Magnetic moments of ZrCr4P2 (P42/mnm)

The starting structure is that of ZrFe4P2 (P42/mnm), with Fe replaced by Cr.

VASP relaxed the atoms and the lattice in PBE, with PBE PAW potentials (P, Cr_pv, Zr_sv), a 520 eV cutoff, Gaussian smearing of 0.1 eV and 4×4×7 k-points along the computed cell's own vectors. The spins are collinear and spin–orbit coupling is left out, so no moment has an orbital part. An atom's moment is the part within a sphere round it, so the atoms' moments needn't add up to the cell's.

Computing times, on virtual CPUs of a shared Intel Xeon server
Method | k-points | Work | Runs | Total CPU time
PBE (VASP) | 4×4×7 | 1 cell of 14 atoms, relaxed | 6 | 5.9 h
A total includes any relaxation, mostly from another method's geometry, and further runs for band edges, spin states, other properties or references, whose cells and meshes can differ.

A machine-learned potential finds that the relaxed structure, once disturbed, distorts and gains about 9 meV per atom or more. The PBE formation energy is against the pure elements, each relaxed by the same method, and has no fitted corrections. In a test on known compounds, such values lay typically 0.05 eV per atom from measured enthalpies, and over 0.18 in one case of ten. It doesn't show whether the crystal is stable against other compounds.

The crystal is tetragonal, P42/mnm (No. 136), with a = 6.890 Å, c = 3.814 Å. These and the sites are of the conventional cell, and the computed one has 14 atoms.

Element | Site | Position | Spin moment in PBE (μB)
P | 4g | 0.2105, 0.7895, 0 | 0.00
Cr | 8i | 0.0946, 0.3449, 0 | 0.00
Zr | 2b | 0, 0, 1/2 | 0.00

Property | Method and value
Net spin moment of the 14-atom cell | PBE gives 0.00 μB
Formation energy | PBE gives −0.617 eV/atom
Volume | PBE gives 12.93 Å³ per atom

In PBE the state given has no atom with a moment of 0.1 μB or more, and no gap or one of under 0.1 eV. Its spins started with sizes of 3 μB on Cr. The crystal was first relaxed from a start with parallel spins, and two other patterns of signs were then tried at that geometry. Both ended with much the same moments as the first. An order that wasn't tried may lie lower. The relaxation kept the symmetry of the atoms and their starting spins. Any distortions of under 0.02 Å were then averaged out.